Relaxed structures: Fe11Si5

The amount of Bi in Fe11Si5 was varied, by putting it in place of one Si atom (site 3 of 3) in cells of 32 and 16 atoms. In each cell the atoms and the lattice relaxed.

Bi substituting for Si (site 3 of 3) in Fe11Si5 (Pm-3m), 10% Bi, spin-polarized, relaxed in PBEsol:
{"group": "I4/mmm", "cell": {"a": 7.845, "c": 11.242}, "sites": [["Bi", "2a", 0, 0, 0], ["Fe", "4d", 0, 0.5, 0.25], ["Fe", "8h", 0.2467, 0.2467, 0.5], ["Fe", "16n", 0, 0.2474, 0.3753], ["Fe", "16n", 0, 0.2572, 0.1334], ["Si", "2b", 0, 0, 0.5], ["Si", "4c", 0, 0.5, 0], ["Si", "4e", 0, 0, 0.2583], ["Si", "8f", 0.25, 0.25, 0.25]]}

Bi substituting for Si (site 3 of 3) in Fe11Si5 (Pm-3m), 20% Bi, spin-polarized, relaxed in PBEsol:
{"group": "P4/mmm", "cell": {"a": 5.566, "c": 5.789}, "sites": [["Bi", "1b", 0, 0, 0.5], ["Fe", "1c", 0.5, 0.5, 0], ["Fe", "2e", 0, 0.5, 0.5], ["Fe", "8r", 0.2564, 0.2564, 0.2353], ["Si", "1a", 0, 0, 0], ["Si", "1d", 0.5, 0.5, 0.5], ["Si", "2f", 0, 0.5, 0]]}

Bi substituting for Si (site 3 of 3) in Fe11Si5 (Pm-3m), 20% Bi, spin-polarized, relaxed in HISS (doubtful):
{"group": "P4/mmm", "cell": {"a": 5.869, "c": 6.236}, "sites": [["Bi", "1b", 0, 0, 0.5], ["Fe", "1c", 0.5, 0.5, 0], ["Fe", "2e", 0, 0.5, 0.5], ["Fe", "8r", 0.258, 0.258, 0.2315], ["Si", "1a", 0, 0, 0], ["Si", "1d", 0.5, 0.5, 0.5], ["Si", "2f", 0, 0.5, 0]]}
